Relaxed structures: CaPt2B2C

One point defect at a time was put into CaPt2B2C: B vacancy; C-on-B antisite. The perfect cell has 30 atoms. Its lattice was held, and the atoms relaxed.

CaPt2B2C (I4/mmm), relaxed in PBEsol:
{"group": "I4/mmm", "cell": {"a": 3.799, "c": 10.588}, "sites": [["B", "4e", 0, 0, 0.3613], ["C", "2b", 0, 0, 0.5], ["Ca", "2a", 0, 0, 0], ["Pt", "4d", 0, 0.5, 0.25]]}

A neutral B vacancy in CaPt2B2C (I4/mmm), 30-atom cell, relaxed in r2SCAN:
{"group": "I4", "cell": {"a": 8.547, "c": 10.61}, "sites": [["B", "2a", 0, 0, 0.7582], ["B", "8c", 0.0983, 0.704, 0.2624], ["B", "8c", 0.1029, 0.6974, 0.5382], ["C", "2a", 0, 0, 0.8951], ["C", "8c", 0.1015, 0.6959, 0.4002], ["Ca", "2a", 0, 0, 0.4017], ["Ca", "8c", 0.0993, 0.708, 0.8997], ["Pt", "4b", 0, 0.5, 0.1491], ["Pt", "8c", 0.0996, 0.2017, 0.6457], ["Pt", "8c", 0.0999, 0.1995, 0.1558]]}

A neutral B vacancy in CaPt2B2C (I4/mmm), 30-atom cell, relaxed in PBEsol:
{"group": "I4", "cell": {"a": 8.496, "c": 10.588}, "sites": [["B", "2a", 0, 0, 0.7634], ["B", "8c", 0.0982, 0.7043, 0.2612], ["B", "8c", 0.1028, 0.6977, 0.5388], ["C", "2a", 0, 0, 0.9023], ["C", "8c", 0.1005, 0.6973, 0.3999], ["Ca", "2a", 0, 0, 0.401], ["Ca", "8c", 0.1003, 0.7058, 0.899], ["Pt", "4b", 0, 0.5, 0.1491], ["Pt", "8c", 0.0993, 0.201, 0.6479], ["Pt", "8c", 0.0996, 0.1986, 0.1524]]}

A neutral C-on-B antisite in CaPt2B2C (I4/mmm), 30-atom cell, relaxed in r2SCAN:
{"group": "I4", "cell": {"a": 8.547, "c": 10.61}, "sites": [["B", "2a", 0, 0, 0.7524], ["B", "8c", 0.0992, 0.7037, 0.2648], ["B", "8c", 0.1019, 0.6978, 0.54], ["C", "2a", 0, 0, 0.017], ["C", "2a", 0, 0, 0.8938], ["C", "8c", 0.1014, 0.6988, 0.4022], ["Ca", "2a", 0, 0, 0.4038], ["Ca", "8c", 0.1032, 0.6949, 0.899], ["Pt", "4b", 0, 0.5, 0.1513], ["Pt", "8c", 0.0986, 0.1985, 0.1503], ["Pt", "8c", 0.101, 0.2013, 0.6514]]}

A neutral C-on-B antisite in CaPt2B2C (I4/mmm), 30-atom cell, relaxed in PBEsol:
{"group": "I4", "cell": {"a": 8.496, "c": 10.588}, "sites": [["B", "2a", 0, 0, 0.7594], ["B", "8c", 0.0995, 0.7021, 0.2628], ["B", "8c", 0.1003, 0.6996, 0.5397], ["C", "2a", 0, 0, 0.0264], ["C", "2a", 0, 0, 0.9007], ["C", "8c", 0.1003, 0.7002, 0.4011], ["Ca", "2a", 0, 0, 0.4019], ["Ca", "8c", 0.1031, 0.6948, 0.8989], ["Pt", "4b", 0, 0.5, 0.1508], ["Pt", "8c", 0.0987, 0.1986, 0.1475], ["Pt", "8c", 0.101, 0.2004, 0.6525]]}
